Crystal record: MgTiO3 (R-3c)

This crystal was built from HgTiO3 (R-3c) by replacing Hg by Mg.

The geometry is from PBEsol (Quantum ESPRESSO, 45 Ry cutoff) under symmetry constraints. Single-point runs followed with mBJ (VASP). Values from the machine-learned potential SevenNet-0 follow a separate relaxation.

Computing times, on virtual CPUs of a shared server
Method | k-points | One run
PBEsol (Quantum ESPRESSO) | 6×6×6 | 2.1 min on 2 CPUs
mBJ (VASP) | 6×6×6 | not given
SevenNet-0 | n/a | under 1 s on 1 CPU
One run is the wall time to compute the 10-atom cell from scratch, at fixed geometry with those k-points, plus any analysis of its bands, orbitals and charges, which differs between methods.

A machine-learned potential finds that this structure, once disturbed, distorts and gains at least 57 meV per atom.

The crystal is trigonal (R-3c). Its primitive cell in JSON:
{"lattice_angstrom": [[1.4936, 2.5871, 4.3915], [-2.9873, 0.0, 4.3915], [1.4936, -2.5871, 4.3915]], "species": ["O", "O", "O", "O", "O", "O", "Ti", "Ti", "Mg", "Mg"], "fractional": [[0.8669, 0.25, 0.6331], [0.25, 0.6331, 0.8669], [0.6331, 0.8669, 0.25], [0.1331, 0.75, 0.3669], [0.3669, 0.1331, 0.75], [0.75, 0.3669, 0.1331], [0.5, 0.5, 0.5], [0.0, 0.0, 0.0], [0.25, 0.25, 0.25], [0.75, 0.75, 0.75]]}

At 0 K, SevenNet-0 finds it unstable, with imaginary vibration at the zone centre (down to 239i cm⁻¹).

Method | Band gap (eV) | Formation energy (eV/atom) | Volume per atom (Å³) | Bulk modulus (GPa)
PBEsol | 2.42 | −2.945 | 10.18 | n/a
mBJ | 3.45 | n/a | n/a | n/a
SevenNet-0 | n/a | −2.880 | 10.52 | 190

In PBEsol the gap is direct; the valence edge is mainly O p; the conduction edge is mainly Ti d.

A sample of this composition has been made, with a cell that fits R-3 (Sánchez-Zambrano et al., 2022).